SrZrAu2Zn2 (P-3m1)

This crystal was built from SrZrPt2Zn2 (P-3m1) by replacing Pt by Au.

We optimised the atoms and lattice with plane-wave r2SCAN in our DFT code, keeping the symmetry. For comparison we relaxed it with the hybrid HSE06 (our DFT code).

Computing times, on virtual CPUs of a shared AMD EPYC server
Method | k-points | One run
r2SCAN (our DFT code) | 9×9×5 | 53 s on 1 CPU
r2SCAN+SOC (our DFT code) | 9×9×5 | 97 s on 1 CPU
HSE06 (our DFT code) | 7×7×4 | 50 s on 4 CPUs
One run is the wall time to compute the 6-atom cell from scratch, at fixed geometry with those k-points, plus any analysis of its bands, orbitals and charges, which differs between methods.

The plasma energy is the unscreened one, from the bands' slopes on the Fermi surface, which was sampled on a fine grid of its own, and not on the k-mesh. It is not the plasmon's energy, which is shifted by transitions between bands. Among metals that have been measured, Drude fits to optical data mostly come within 10% of such values for simple and noble metals. They are up to about 40% lower for transition metals and their compounds, and lower still for strongly correlated ones. The mean over directions is a root mean square, and can be far from the value in any one direction: here the values in the basal plane and along c differ by a factor of up to 2.1. Spin-orbit coupling can matter with Au: in tests on metals with 5d elements, it lowered the plasma energy by 5% typically and 17% at most. The resistivity is only the part that phonons cause in a perfect, ordered crystal, by the Boltzmann equation with harmonic phonons and no thermal expansion. In tests, half of 74 compounds measured 1.1 to 2 times r2SCAN's value, or 1.2 to 2.1 times PBEsol's, in part from their defects. A quarter measured more, carbides often several times as much, and a few about a third less than was computed. Spin-orbit coupling is left out, and can matter with Au: in tests with Ta, W, Re, Ir and Pt, leaving it out put the resistivity 4 to 36% low. The mean over directions is the inverse of the mean conductivity, and is near a polycrystal's value. HSE06 tends to make a metal's bands too wide and its moments too large, so a GGA is often nearer to measurement.

The crystal is trigonal (P-3m1). Its primitive cell in extended XYZ format, in Å:
6
Lattice="4.5126 0 0 -2.2563 3.908 0 0 0 7.3324" pbc="T T T"
Zn 0 2.605 5.073
Zn 2.256 1.303 2.26
Sr 0 0 0
Zr 0 0 3.666
Au 0 2.605 2.26
Au 2.256 1.303 5.072

Property | Method and value
Formation energy (eV/atom) | r2SCAN gives −0.570, HSE06 gives −0.517
Volume per atom (Å³) | r2SCAN gives 21.55, HSE06 gives 21.89
Resistivity from phonons at 300 K (mean over directions), in μΩ cm | r2SCAN gives 39.8
Drude plasma energy (mean over directions), in eV | r2SCAN gives 4.13

It has no band gap in r2SCAN. It has none in HSE06 either. GAM in the program VASP disagrees on the formation energy, giving −0.194 eV/atom.

At 0 K, r2SCAN finds no imaginary vibration in a supercell of 192 atoms.